Relaxed structures: Al3PAsSb

One point defect at a time was put into Al3PAsSb: P-on-As antisite; Sb vacancy (site 2 of 2). The perfect cell has 72 atoms. Its lattice was held, and the atoms relaxed.

A neutral P-on-As antisite in Al3PAsSb (C222), 72-atom cell, relaxed in r2SCAN:
{"group": "C2", "cell": {"a": 17.326, "b": 17.315, "c": 11.552, "beta": 90.0}, "sites": [["Al", "4c", 0.0815, 0.5719, 0.3724], ["Al", "4c", 0.0815, 0.761, 0.127], ["Al", "4c", 0.0815, 0.415, 0.1266], ["Al", "4c", 0.0817, 0.5725, 0.8732], ["Al", "4c", 0.0818, 0.7607, 0.6262], ["Al", "4c", 0.0828, 0.2628, 0.8769], ["Al", "4c", 0.0833, 0.4166, 0.6301], ["Al", "4c", 0.0833, 0.9166, 0.8702], ["Al", "4c", 0.0835, 0.9168, 0.3707], ["Al", "4c", 0.085, 0.2609, 0.373], ["Al", "4c", 0.0851, 0.0729, 0.6275], ["Al", "4c", 0.0853, 0.0724, 0.1268], ["Al", "4c", 0.2476, 0.2609, 0.6277], ["Al", "4c", 0.2481, 0.2608, 0.1267], ["Al", "4c", 0.2483, 0.0725, 0.8732], ["Al", "4c", 0.2483, 0.0724, 0.3736], ["Al", "4c", 0.2495, 0.4166, 0.3696], ["Al", "4c", 0.2498, 0.4167, 0.8702], ["As", "2a", 0, 0.9942, 0], ["As", "2b", 0, 0.3391, 0.5], ["As", "2b", 0, 0.9948, 0.5], ["As", "4c", 0.1663, 0.4939, 0], ["As", "4c", 0.1665, 0.4941, 0.4999], ["As", "4c", 0.1667, 0.8391, 0.0001], ["As", "4c", 0.1673, 0.8391, 0.4999], ["P", "2a", 0, 0.3395, 0], ["P", "4c", 0.0001, 0.4938, 0.7513], ["P", "4c", 0.0001, 0.8389, 0.7494], ["P", "4c", 0.1658, 0.3388, 0.7515], ["P", "4c", 0.1659, 0.3389, 0.2487], ["P", "4c", 0.1667, 0.9944, 0.7501], ["P", "4c", 0.1668, 0.9945, 0.2501], ["Sb", "2a", 0, 0.6668, 0], ["Sb", "2b", 0, 0.666, 0.5], ["Sb", "4c", 0.0001, 0.1673, 0.7513], ["Sb", "4c", 0.1662, 0.167, 0.9997], ["Sb", "4c", 0.1665, 0.1667, 0.5], ["Sb", "4c", 0.1666, 0.6667, 0.25], ["Sb", "4c", 0.1668, 0.6667, 0.7499]]}

A neutral P-on-As antisite in Al3PAsSb (C222), 72-atom cell, relaxed in PBEsol:
{"group": "C2", "cell": {"a": 17.298, "b": 17.267, "c": 11.534, "beta": 90.0}, "sites": [["Al", "4c", 0.0813, 0.7611, 0.1271], ["Al", "4c", 0.0813, 0.5717, 0.3723], ["Al", "4c", 0.0814, 0.4149, 0.1266], ["Al", "4c", 0.0816, 0.5724, 0.8732], ["Al", "4c", 0.0817, 0.7608, 0.626], ["Al", "4c", 0.0828, 0.2631, 0.8773], ["Al", "4c", 0.0833, 0.9166, 0.8698], ["Al", "4c", 0.0833, 0.4166, 0.6305], ["Al", "4c", 0.0836, 0.9169, 0.3705], ["Al", "4c", 0.0852, 0.261, 0.3729], ["Al", "4c", 0.0853, 0.0729, 0.6276], ["Al", "4c", 0.0855, 0.0723, 0.1269], ["Al", "4c", 0.2473, 0.261, 0.6278], ["Al", "4c", 0.248, 0.2608, 0.1266], ["Al", "4c", 0.2482, 0.0723, 0.3737], ["Al", "4c", 0.2482, 0.0724, 0.8731], ["Al", "4c", 0.2493, 0.4166, 0.369], ["Al", "4c", 0.2498, 0.4167, 0.8699], ["As", "2a", 0, 0.9941, 0], ["As", "2b", 0, 0.3393, 0.5], ["As", "2b", 0, 0.9948, 0.5], ["As", "4c", 0.1663, 0.4938, 0.0001], ["As", "4c", 0.1665, 0.4939, 0.4999], ["As", "4c", 0.1667, 0.8393, 0.0001], ["As", "4c", 0.1675, 0.8392, 0.4999], ["P", "2a", 0, 0.3397, 0], ["P", "4c", 0.0001, 0.4937, 0.7515], ["P", "4c", 0.0001, 0.8389, 0.7491], ["P", "4c", 0.1656, 0.3388, 0.7517], ["P", "4c", 0.1658, 0.3389, 0.2485], ["P", "4c", 0.1668, 0.9944, 0.7501], ["P", "4c", 0.1668, 0.9944, 0.2502], ["Sb", "2a", 0, 0.6668, 0], ["Sb", "2b", 0, 0.6658, 0.5], ["Sb", "4c", 0.0001, 0.1674, 0.7515], ["Sb", "4c", 0.1662, 0.1671, 0.9996], ["Sb", "4c", 0.1665, 0.1668, 0.5], ["Sb", "4c", 0.1666, 0.6667, 0.2501], ["Sb", "4c", 0.1668, 0.6667, 0.7498]]}

A neutral Sb vacancy (site 2 of 2) in Al3PAsSb (C222), 72-atom cell, relaxed in r2SCAN:
{"group": "C222", "cell": {"a": 17.315, "b": 17.326, "c": 11.552}, "sites": [["Al", "4k", 0.25, 0.25, 0.1169], ["Al", "4k", 0.25, 0.25, 0.6198], ["Al", "8l", 0.0923, 0.0861, 0.1177], ["Al", "8l", 0.0927, 0.2576, 0.3765], ["Al", "8l", 0.0929, 0.2623, 0.8652], ["Al", "8l", 0.0931, 0.0817, 0.6249], ["Al", "8l", 0.0946, 0.4161, 0.1289], ["Al", "8l", 0.0996, 0.4408, 0.5851], ["Al", "8l", 0.2444, 0.0863, 0.3769], ["Al", "8l", 0.2484, 0.0831, 0.8793], ["As", "8l", 0.1681, 0.1709, 0.2469], ["As", "8l", 0.1709, 0.1686, 0.7503], ["As", "8l", 0.1765, 0.4986, 0.2528], ["P", "4e", 0.17, 0, 0], ["P", "4f", 0.1697, 0, 0.5], ["P", "8l", 0.1715, 0.3357, 0.9997], ["P", "8l", 0.1748, 0.3353, 0.4973], ["Sb", "2b", 0, 0.5, 0], ["Sb", "4g", 0, 0.1794, 0], ["Sb", "4h", 0, 0.1684, 0.5], ["Sb", "4i", 0, 0, 0.2436], ["Sb", "8l", 0.006, 0.3519, 0.7261]]}

A neutral Sb vacancy (site 2 of 2) in Al3PAsSb (C222), 72-atom cell, relaxed in PBEsol:
{"group": "C222", "cell": {"a": 17.267, "b": 17.298, "c": 11.534}, "sites": [["Al", "4k", 0.25, 0.25, 0.1164], ["Al", "4k", 0.25, 0.25, 0.6197], ["Al", "8l", 0.0923, 0.0865, 0.1169], ["Al", "8l", 0.0927, 0.2634, 0.8641], ["Al", "8l", 0.0928, 0.2579, 0.3765], ["Al", "8l", 0.0934, 0.0814, 0.6251], ["Al", "8l", 0.0949, 0.4162, 0.1293], ["Al", "8l", 0.0984, 0.4417, 0.5831], ["Al", "8l", 0.2449, 0.0864, 0.3773], ["Al", "8l", 0.2484, 0.0831, 0.8796], ["As", "8l", 0.1682, 0.1709, 0.2469], ["As", "8l", 0.1708, 0.1688, 0.7507], ["As", "8l", 0.1762, 0.4993, 0.2535], ["P", "4e", 0.17, 0, 0], ["P", "4f", 0.1701, 0, 0.5], ["P", "8l", 0.1713, 0.3357, 0.9998], ["P", "8l", 0.1743, 0.3354, 0.4983], ["Sb", "2b", 0, 0.5, 0], ["Sb", "4g", 0, 0.1807, 0], ["Sb", "4h", 0, 0.1682, 0.5], ["Sb", "4i", 0, 0, 0.2427], ["Sb", "8l", 0.006, 0.3531, 0.7246]]}
